Relaxed structures: WSiC2

In WSiC2 at 8 GPa, every W atom was replaced by Nb or Mo. Each began in the structure of WSiC2, and the atoms and the lattice relaxed at 8 GPa within its symmetry.

NbSiC2 (P3m1), at 8 GPa, relaxed in PBEsol (Quantum ESPRESSO):
{"group": "P3m1", "cell": {"a": 3.156, "c": 21.613}, "sites": [["C", "1a", 0, 0, 0.0696], ["C", "1a", 0, 0, 0.6158], ["C", "1b", "1/3", "2/3", 0.3435], ["C", "1b", "1/3", "2/3", 0.7284], ["C", "1b", "1/3", "2/3", 0.9565], ["C", "1c", "2/3", "1/3", 0.2055], ["C", "1c", "2/3", "1/3", 0.479], ["C", "1c", "2/3", "1/3", 0.8428], ["Nb", "1a", 0, 0, 0.5173], ["Nb", "1b", "1/3", "2/3", 0.2492], ["Nb", "1c", "2/3", "1/3", 0.1127], ["Nb", "1c", "2/3", "1/3", 0.3822], ["Si", "1a", 0, 0, 0.9835], ["Si", "1b", "1/3", "2/3", 0.641], ["Si", "1b", "1/3", "2/3", 0.8695], ["Si", "1c", "2/3", "1/3", 0.7555]]}

MoSiC2 (P3m1), at 8 GPa, relaxed in PBEsol (Quantum ESPRESSO):
{"group": "P3m1", "cell": {"a": 3.061, "c": 21.673}, "sites": [["C", "1a", 0, 0, 0.0709], ["C", "1a", 0, 0, 0.6136], ["C", "1b", "1/3", "2/3", 0.3405], ["C", "1b", "1/3", "2/3", 0.7279], ["C", "1b", "1/3", "2/3", 0.9572], ["C", "1c", "2/3", "1/3", 0.205], ["C", "1c", "2/3", "1/3", 0.4753], ["C", "1c", "2/3", "1/3", 0.8428], ["Mo", "1a", 0, 0, 0.5183], ["Mo", "1b", "1/3", "2/3", 0.25], ["Mo", "1c", "2/3", "1/3", 0.1151], ["Mo", "1c", "2/3", "1/3", 0.3835], ["Si", "1a", 0, 0, 0.9848], ["Si", "1b", "1/3", "2/3", 0.6408], ["Si", "1b", "1/3", "2/3", 0.8704], ["Si", "1c", "2/3", "1/3", 0.7558]]}
